Pt2CuAl (I4/mmm)

The starting structure is a calculated one from the Alexandria database (agm003186193).

Structure relaxed by r2SCAN in our DFT code. Relaxed separately: the hybrid HSE06 (our DFT code).

Computing times, on virtual CPUs of a shared AMD EPYC server
Method | k-points | One run
r2SCAN (our DFT code) | 13×13×13 | 79 s on 1 CPU
r2SCAN (VASP) | 13×13×13 | not given
r2SCAN+rVV10 (our DFT code) | 13×13×13 | 50 s on 1 CPU
HSE06 (our DFT code) | 11×11×11 | 1.8 min on 8 CPUs
RPA@r2SCAN (VASP) | n/a | not given
One run is the wall time to compute the 4-atom cell from scratch, at fixed geometry with those k-points, plus any analysis of its bands, orbitals and charges, which differs between methods. The RPA's time for a cell covers about twenty starts of its program, on the primitive cell and several k-meshes, which count as one run.

The plasma energy is the unscreened one, from the bands' slopes on the Fermi surface, which was sampled on a fine grid of its own, and not on the k-mesh. It is not the plasmon's energy, which is shifted by transitions between bands. Among metals that have been measured, Drude fits to optical data mostly come within 10% of such values for simple and noble metals. They are up to about 40% lower for transition metals and their compounds, and lower still for strongly correlated ones. The mean over directions is a root mean square. Spin-orbit coupling can matter with Pt: in tests on metals with 5d elements, it lowered the plasma energy by 5% typically and 17% at most. The product ρλ of resistivity and mean free path follows from the Fermi surface alone, which was sampled on a fine grid of its own, and not on the k-mesh. It assumes one mean free path λ for all electrons, and gives neither ρ nor λ by itself. The smaller it is, the less resistivity a thin film's or wire's surfaces add. As a guide to real films it is rough: among metals that have been measured, fits to resistivity against thickness match it for some, and are larger for most, at times tenfold. The mean over directions is a harmonic one, and can be far from the value in any one direction: here the values in the basal plane and along c differ by a factor of up to 1.9. Spin-orbit coupling can matter with Pt: in tests on W and Pt, it raised ρλ by 10 to 25%. HSE06 tends to make a metal's bands too wide and its moments too large, so a GGA is often nearer to measurement.

Tetragonal, I4/mmm (No. 139), with a = 4.001 Å, c = 6.876 Å
Al 2b (0, 0, 1/2)
Cu 2a (0, 0, 0)
Pt 4d (0, 1/2, 1/4)

Property | Method and value
Formation energy (eV/atom) | r2SCAN gives −0.760, HSE06 gives −0.864
Volume per atom (Å³) | r2SCAN gives 13.76, HSE06 gives 13.77
Drude plasma energy (mean over directions), in eV | r2SCAN gives 6.95
Resistivity times mean free path, ρλ (mean over directions), in 10⁻¹⁶ Ω m² | r2SCAN gives 10.97

It has no band gap in r2SCAN. It has none in HSE06 either. The force field EAM has no result, as it relaxes the crystal to another structure.

At 0 K, r2SCAN finds no imaginary vibration at the zone centre. The RPA's numerical error is about 5 meV per atom in a crystal with a clear gap and 15 in one without, or at times three times that, so it doesn't resolve smaller differences. In RPA@r2SCAN (VASP), at the r2SCAN geometry, this crystal's formation energy from the elements is −0.743 eV/atom.